Relaxed structures: YSi2

In YSi2, one Si atom in 24 was replaced by Al, As or Sb. All runs used one cell of 36 atoms, in which the atoms and the lattice relaxed.

Al substituting for Si in YSi2 (P6/mmm), 1 in 24, relaxed in r2SCAN (VASP):
{"group": "R32", "cell": {"a": 14.122, "c": 11.985}, "sites": [["Al", "3b", 0, 0, 0.5], ["Si", "6c", 0, 0, 0.1709], ["Si", "9e", 0, 0.1693, 0.5], ["Si", "9e", 0, 0.4979, 0.5], ["Si", "9e", 0, 0.664, 0.5], ["Si", "18f", 0.0004, 0.5021, 0.8335], ["Si", "18f", 0.001, 0.1673, 0.1666], ["Y", "9d", 0, 0.3329, 0], ["Y", "9d", 0, 0.8347, 0], ["Y", "18f", 0.0011, 0.8308, 0.6684]]}

Al substituting for Si in YSi2 (P6/mmm), 1 in 24, relaxed in PBEsol (VASP):
{"group": "R32", "cell": {"a": 14.127, "c": 11.668}, "sites": [["Al", "3a", 0, 0, 0], ["Si", "6c", 0, 0, 0.3283], ["Si", "9d", 0, 0.1692, 0], ["Si", "9d", 0, 0.4982, 0], ["Si", "9d", 0, 0.6643, 0], ["Si", "18f", 0.0005, 0.5019, 0.3333], ["Si", "18f", 0.0007, 0.167, 0.6669], ["Y", "9e", 0, 0.3331, 0.5], ["Y", "9e", 0, 0.8349, 0.5], ["Y", "18f", 0.0009, 0.8304, 0.1681]]}

As substituting for Si in YSi2 (P6/mmm), 1 in 24, relaxed in r2SCAN (VASP):
{"group": "R32", "cell": {"a": 14.171, "c": 11.947}, "sites": [["As", "3b", 0, 0, 0.5], ["Si", "6c", 0, 0, 0.168], ["Si", "9e", 0, 0.177, 0.5], ["Si", "9e", 0, 0.4999, 0.5], ["Si", "9e", 0, 0.6664, 0.5], ["Si", "18f", 0.0013, 0.1663, 0.8324], ["Si", "18f", 0.0037, 0.5026, 0.8344], ["Y", "9d", 0, 0.332, 0], ["Y", "9d", 0, 0.8338, 0], ["Y", "18f", 0.0008, 0.832, 0.6653]]}

As substituting for Si in YSi2 (P6/mmm), 1 in 24, relaxed in PBEsol (VASP):
{"group": "R32", "cell": {"a": 14.168, "c": 11.642}, "sites": [["As", "3b", 0, 0, 0.5], ["Si", "6c", 0, 0, 0.1674], ["Si", "9e", 0, 0.1757, 0.5], ["Si", "9e", 0, 0.4997, 0.5], ["Si", "9e", 0, 0.6662, 0.5], ["Si", "18f", 0.0009, 0.1662, 0.8323], ["Si", "18f", 0.0032, 0.5023, 0.8347], ["Y", "9d", 0, 0.3318, 0], ["Y", "9d", 0, 0.8336, 0], ["Y", "18f", 0.0011, 0.8323, 0.6654]]}

Sb substituting for Si in YSi2 (P6/mmm), 1 in 24, relaxed in r2SCAN (VASP):
{"group": "R32", "cell": {"a": 14.269, "c": 11.981}, "sites": [["Sb", "3b", 0, 0, 0.5], ["Si", "6c", 0, 0, 0.1677], ["Si", "9e", 0, 0.1852, 0.5], ["Si", "9e", 0, 0.4987, 0.5], ["Si", "9e", 0, 0.6647, 0.5], ["Si", "18f", 0.0013, 0.1655, 0.8318], ["Si", "18f", 0.0059, 0.5053, 0.8345], ["Y", "9d", 0, 0.3303, 0], ["Y", "9d", 0, 0.8343, 0], ["Y", "18f", 0.0019, 0.8289, 0.6669]]}

Sb substituting for Si in YSi2 (P6/mmm), 1 in 24, relaxed in PBEsol (VASP):
{"group": "R32", "cell": {"a": 14.264, "c": 11.662}, "sites": [["Sb", "3a", 0, 0, 0], ["Si", "6c", 0, 0, 0.3321], ["Si", "9d", 0, 0.1838, 0], ["Si", "9d", 0, 0.4987, 0], ["Si", "9d", 0, 0.6645, 0], ["Si", "18f", 0.001, 0.1656, 0.3312], ["Si", "18f", 0.0053, 0.5049, 0.3351], ["Y", "9e", 0, 0.3298, 0.5], ["Y", "9e", 0, 0.8344, 0.5], ["Y", "18f", 0.0023, 0.8291, 0.1666]]}
